Relaxed structures: ZnS

In ZnS, a fraction x of the S atoms was replaced by Se. Every composition used one cell of 8 atoms with 4 of these sites, and the atoms and the lattice relaxed.

ZnS (F-43m), relaxed in revPBE (Quantum ESPRESSO):
{"group": "F-43m", "cell": {"a": 5.489}, "sites": [["S", "4c", 0.25, 0.25, 0.25], ["Zn", "4a", 0, 0, 0]]}

Zn4SeS3 (P-43m), relaxed in revPBE (Quantum ESPRESSO):
{"group": "P-43m", "cell": {"a": 5.559}, "sites": [["S", "3c", 0, 0.5, 0.5], ["Se", "1a", 0, 0, 0], ["Zn", "4e", 0.2563, 0.2563, 0.7437]]}

Zn2SeS (P-4m2), relaxed in revPBE (Quantum ESPRESSO):
{"group": "P-4m2", "cell": {"a": 3.982, "c": 5.633}, "sites": [["S", "1a", 0, 0, 0], ["Se", "1c", 0.5, 0.5, 0.5], ["Zn", "2g", 0, 0.5, 0.2372]]}

Zn4Se3S (P-43m), relaxed in revPBE (Quantum ESPRESSO):
{"group": "P-43m", "cell": {"a": 5.703}, "sites": [["S", "1a", 0, 0, 0], ["Se", "3c", 0, 0.5, 0.5], ["Zn", "4e", 0.2435, 0.2435, 0.7565]]}

Zn4Se3S (P-43m), relaxed in LDA (CP2K):
{"group": "P-43m", "cell": {"a": 5.519}, "sites": [["S", "1a", 0, 0, 0], ["Se", "3c", 0, 0.5, 0.5], ["Zn", "4e", 0.2432, 0.2432, 0.7568]]}

ZnSe (F-43m), relaxed in revPBE (Quantum ESPRESSO):
{"group": "F-43m", "cell": {"a": 5.776}, "sites": [["Se", "4c", 0.25, 0.25, 0.25], ["Zn", "4a", 0, 0, 0]]}
